Relaxed structures: KAsF6

Films of KAsF6 with (001) faces were cut to different thicknesses. Each has the bulk's composition, and bare surfaces. Indices refer to the conventional cell of the ordered crystal (C2/m). The in-plane lattice was held at the bulk's, and all atoms relaxed.

KAsF6 (C2/m), relaxed in r2SCAN+rVV10:
{"group": "C2/m", "cell": {"a": 7.382, "b": 7.532, "c": 4.975, "beta": 123.95}, "sites": [["As", "2b", 0, 0.5, 0], ["F", "4i", 0.226, 0, 0.6756], ["F", "8j", 0.0567, 0.3369, 0.8108], ["K", "2a", 0, 0, 0]]}

The (001) surface of KAsF6 (C2/m), 4.2 Å film, relaxed in HSE06:
8
Lattice="5.5635 -0.0248 0 -0.0917 5.5628 0 0 0 15.7402" pbc="T T F"
F 5.144 0.389 6.928
F 0.136 3.601 6.854
F 1.872 5.359 6.854
K 3.354 2.158 7.87
As 0.526 4.952 7.87
F 1.563 3.928 8.813
F 1.009 0.74 8.886
F 4.744 4.52 8.886

The (001) surface of KAsF6 (C2/m), 4.2 Å film, relaxed in PBEsol:
8
Lattice="5.4747 0.0005 0 -0.0654 5.4743 0 0 0 15.7402" pbc="T T F"
F 5.081 0.389 6.822
F 0.196 3.462 6.891
F 1.95 5.237 6.891
K 3.31 2.139 7.87
As 0.54 4.876 7.87
F 0.949 0.816 8.849
F 4.605 4.516 8.849
F 1.539 3.889 8.919

The (001) surface of KAsF6 (C2/m), 4.2 Å film, relaxed in r2SCAN:
8
Lattice="5.363 0.0654 0 0.0009 5.3634 0 0 0 15.7402" pbc="T T F"
F 5.034 0.391 6.703
F 0.314 3.315 6.972
F 2.053 5.075 6.972
K 3.268 2.135 7.87
As 0.587 4.784 7.87
F 0.859 0.89 8.768
F 4.484 4.559 8.768
F 1.502 3.88 9.037

The (001) surface of KAsF6 (C2/m), 8.4 Å film, relaxed in HSE06:
16
Lattice="5.5635 -0.0248 0 -0.0917 5.5628 0 0 0 19.9389" pbc="T T F"
F 0.233 3.491 6.816
F 1.984 5.263 6.816
F 5.247 0.288 6.95
As 0.655 4.825 7.81
K 3.605 1.911 8.358
F 1.698 3.795 8.76
F 1.146 0.575 8.898
F 4.91 4.386 8.898
F 3.444 0.362 11.041
F 5.151 2.09 11.041
F 2.8 2.705 11.179
K 0.894 4.589 11.581
As 3.843 1.675 12.129
F 4.907 0.624 12.989
F 2.514 1.237 13.123
F 4.265 3.01 13.123

The (001) surface of KAsF6 (C2/m), 8.4 Å film, relaxed in PBEsol:
16
Lattice="5.4747 0.0005 0 -0.0654 5.4743 0 0 0 19.9389" pbc="T T F"
F 0.278 3.364 6.837
F 2.049 5.157 6.837
F 5.166 0.305 6.855
As 0.665 4.753 7.8
K 3.59 1.863 8.407
F 1.678 3.751 8.844
F 1.089 0.646 8.869
F 4.776 4.378 8.869
F 3.432 0.297 11.07
F 5.154 2.04 11.07
F 2.777 2.666 11.095
K 0.866 4.554 11.531
As 3.79 1.665 12.139
F 4.83 0.638 13.084
F 2.407 1.26 13.102
F 4.178 3.053 13.102

The (001) surface of KAsF6 (C2/m), 8.4 Å film, relaxed in r2SCAN:
16
Lattice="5.363 0.0654 0 0.0009 5.3634 0 0 0 19.9389" pbc="T T F"
F 5.109 0.316 6.685
F 0.393 3.225 6.934
F 2.144 4.997 6.934
As 0.682 4.69 7.801
K 3.495 1.911 8.274
F 0.955 0.775 8.757
F 4.6 4.465 8.757
F 1.593 3.79 8.999
F 2.848 2.551 10.94
F 3.485 0.202 11.182
F 5.204 1.942 11.182
K 0.945 4.43 11.664
As 3.758 1.651 12.138
F 2.297 1.344 13.005
F 4.048 3.116 13.005
F 4.694 0.727 13.254

The (001) surface of KAsF6 (C2/m), 16.8 Å film, relaxed in HSE06:
32
Lattice="5.5635 -0.0248 0 -0.0917 5.5628 0 0 0 28.3362" pbc="T T F"
F 5.26 0.275 6.702
F 0.258 3.483 6.922
F 1.992 5.238 6.922
As 0.543 4.936 7.817
K 3.426 2.087 7.993
F 0.93 0.813 8.746
F 4.67 4.598 8.746
F 1.468 4.022 8.986
F 3.202 2.308 10.729
F 3.789 0.007 11.362
F 5.511 1.749 11.362
K 1.101 4.384 11.975
As 3.958 1.561 12.111
F 2.404 1.365 12.839
F 4.136 3.118 12.839
F 4.715 0.813 13.485
F 1.019 4.466 14.851
F 1.598 2.161 15.498
F 3.33 3.914 15.498
As 1.776 3.718 16.225
K 4.633 0.895 16.362
F 0.224 3.53 16.974
F 1.945 5.272 16.974
F 2.532 2.971 17.607
F 4.266 1.257 19.351
F 1.064 0.681 19.59
F 4.804 4.466 19.59
K 2.308 3.192 20.343
As 5.191 0.343 20.519
F 3.742 0.041 21.414
F 5.476 1.796 21.414
F 0.474 5.004 21.634

The (001) surface of KAsF6 (C2/m), 16.8 Å film, relaxed in PBEsol:
32
Lattice="5.4747 0.0005 0 -0.0654 5.4743 0 0 0 28.3362" pbc="T T F"
F 5.14 0.331 6.559
F 0.254 3.406 6.852
F 2.006 5.179 6.852
As 0.521 4.895 7.726
K 3.373 2.077 7.96
F 0.86 0.897 8.64
F 4.522 4.604 8.64
F 1.427 4 8.952
F 3.103 2.344 10.717
F 3.713 0.002 11.273
F 5.452 1.762 11.273
K 1.105 4.318 11.948
As 3.906 1.55 12.069
F 2.357 1.333 12.843
F 4.105 3.102 12.843
F 4.71 0.756 13.411
F 0.956 4.465 14.925
F 1.561 2.119 15.493
F 3.31 3.888 15.493
As 1.76 3.671 16.267
K 4.561 0.903 16.388
F 0.214 3.459 17.063
F 1.953 5.219 17.063
F 2.564 2.877 17.619
F 4.24 1.221 19.384
F 1.144 0.616 19.696
F 4.807 4.323 19.696
K 2.294 3.144 20.376
As 5.145 0.326 20.61
F 3.66 0.042 21.485
F 5.412 1.815 21.485
F 0.526 4.89 21.777

The (001) surface of KAsF6 (C2/m), 16.8 Å film, relaxed in r2SCAN:
32
Lattice="5.363 0.0654 0 0.0009 5.3634 0 0 0 28.3362" pbc="T T F"
F 5.059 0.366 6.631
F 0.338 3.295 7.024
F 2.073 5.051 7.024
As 0.568 4.803 7.852
K 3.301 2.102 8.037
F 0.808 0.936 8.718
F 4.438 4.61 8.718
F 1.424 3.957 9.126
F 3.023 2.377 10.769
F 3.634 0.049 11.307
F 5.359 1.795 11.307
K 1.125 4.253 12.008
As 3.827 1.583 12.103
F 2.293 1.364 12.879
F 4.027 3.12 12.879
F 4.631 0.789 13.431
F 0.982 4.394 14.905
F 1.585 2.063 15.457
F 3.32 3.819 15.457
As 1.785 3.6 16.233
K 4.487 0.93 16.329
F 0.254 3.389 17.03
F 1.979 5.134 17.03
F 2.589 2.806 17.567
F 4.188 1.226 19.21
F 1.175 0.573 19.618
F 4.805 4.247 19.618
K 2.311 3.081 20.3
As 5.045 0.38 20.484
F 3.54 0.132 21.313
F 5.274 1.888 21.313
F 0.554 4.817 21.705

The (001) surface of KAsF6 (C2/m), 16.8 Å film, relaxed in r2SCAN+rVV10:
32
Lattice="5.2771 0.0758 0 0.0124 5.2777 0 0 0 28.3362" pbc="T T F"
F 4.973 0.376 6.697
F 0.348 3.215 7.109
F 2.079 4.967 7.109
As 0.569 4.728 7.931
K 3.246 2.083 8.1
F 0.791 0.95 8.788
F 4.349 4.551 8.788
F 1.415 3.892 9.216
F 2.965 2.36 10.803
F 0.024 1.699 11.324
F 3.591 5.309 11.324
K 1.119 4.184 12.041
As 3.775 1.56 12.128
F 2.246 1.338 12.912
F 3.979 3.092 12.912
F 4.584 0.761 13.448
F 0.95 4.351 14.889
F 1.555 2.02 15.424
F 3.288 3.774 15.424
As 1.759 3.552 16.209
K 4.414 0.928 16.295
F 0.233 3.337 17.013
F 1.955 5.081 17.013
F 2.568 2.752 17.533
F 4.118 1.221 19.12
F 1.185 0.561 19.548
F 4.743 4.162 19.548
K 2.288 3.03 20.236
As 4.965 0.385 20.405
F 3.454 0.146 21.227
F 5.185 1.898 21.227
F 0.56 4.736 21.64
